Relaxed structures: CrOCl

Sheets with different numbers of (001) layers were taken from layered CrOCl, stacked as in the bulk. Indices refer to the conventional cell of the ordered crystal (Pmmn). Each sheet stands free in vacuum, and its atoms and in-plane lattice relaxed.

CrOCl (Pmmn), spin-polarized, relaxed in r2SCAN+rVV10:
{"group": "Pmmn", "origin": 2, "cell": {"a": 3.183, "b": 3.85, "c": 7.702}, "sites": [["Cl", "2b", 0.25, 0.75, 0.3283], ["Cr", "2a", 0.25, 0.25, 0.891], ["O", "2b", 0.25, 0.75, 0.9461]]}

CrOCl (Pmmn), spin-polarized, relaxed in rVV10:
{"group": "Pmmn", "origin": 2, "cell": {"a": 3.226, "b": 3.885, "c": 7.675}, "sites": [["Cl", "2b", 0.25, 0.75, 0.3337], ["Cr", "2a", 0.25, 0.25, 0.8879], ["O", "2b", 0.25, 0.75, 0.9461]]}

A sheet of CrOCl (Pmmn), 1 layer, spin-polarized, relaxed in r2SCAN+rVV10:
6
Lattice="3.1799 0 0 0 3.8502 0 0 0 18.1234" pbc="T T F"
Cl 0 1.925 6.529
Cr 1.59 1.925 8.221
O 1.59 0 8.648
O 0 1.925 9.475
Cr 0 0 9.903
Cl 1.59 0 11.595

A sheet of CrOCl (Pmmn), 1 layer, spin-polarized, relaxed in rVV10:
6
Lattice="3.221 0 0 0 3.8843 0 0 0 18.1234" pbc="T T F"
Cl 0 1.942 6.493
Cr 1.61 1.942 8.199
O 1.61 0 8.65
O 0 1.942 9.474
Cr 0 0 9.924
Cl 1.61 0 11.631

A sheet of CrOCl (Pmmn), 2 layers, spin-polarized, relaxed in r2SCAN+rVV10:
12
Lattice="3.1811 0 0 0 3.8498 0 0 0 25.7989" pbc="T T F"
Cl 0 1.925 6.511
Cr 1.591 1.925 8.203
O 1.591 0 8.629
O 0 1.925 9.458
Cr 0 0 9.884
Cl 1.591 0 11.573
Cl 0 1.925 14.225
Cr 1.591 1.925 15.915
O 1.591 0 16.341
O 0 1.925 17.17
Cr 0 0 17.596
Cl 1.591 0 19.288

A sheet of CrOCl (Pmmn), 2 layers, spin-polarized, relaxed in rVV10:
12
Lattice="3.2233 0 0 0 3.8844 0 0 0 25.7989" pbc="T T F"
Cl 0 1.942 6.483
Cr 1.612 1.942 8.188
O 1.612 0 8.637
O 0 1.942 9.463
Cr 0 0 9.912
Cl 1.612 0 11.615
Cl 0 1.942 14.184
Cr 1.612 1.942 15.887
O 1.612 0 16.336
O 0 1.942 17.162
Cr 0 0 17.611
Cl 1.612 0 19.316

A sheet of CrOCl (Pmmn), 3 layers, spin-polarized, relaxed in r2SCAN+rVV10:
18
Lattice="3.1819 0 0 0 3.8499 0 0 0 33.4745" pbc="T T F"
Cl 0 1.925 6.502
Cr 1.591 1.925 8.193
O 1.591 0 8.619
O 0 1.925 9.448
Cr 0 0 9.873
Cl 1.591 0 11.563
Cl 0 1.925 14.208
Cr 1.591 1.925 15.898
O 1.591 0 16.322
O 0 1.925 17.153
Cr 0 0 17.577
Cl 1.591 0 19.266
Cl 0 1.925 21.912
Cr 1.591 1.925 23.601
O 1.591 0 24.027
O 0 1.925 24.856
Cr 0 0 25.281
Cl 1.591 0 26.973

A sheet of CrOCl (Pmmn), 3 layers, spin-polarized, relaxed in rVV10:
18
Lattice="3.2245 0 0 0 3.8849 0 0 0 33.4745" pbc="T T F"
Cl 0 1.942 6.48
Cr 1.612 1.942 8.185
O 1.612 0 8.634
O 0 1.942 9.46
Cr 0 0 9.908
Cl 1.612 0 11.61
Cl 0 1.942 14.175
Cr 1.612 1.942 15.877
O 1.612 0 16.323
O 0 1.942 17.151
Cr 0 0 17.598
Cl 1.612 0 19.3
Cl 0 1.942 21.864
Cr 1.612 1.942 23.567
O 1.612 0 24.015
O 0 1.942 24.841
Cr 0 0 25.289
Cl 1.612 0 26.995
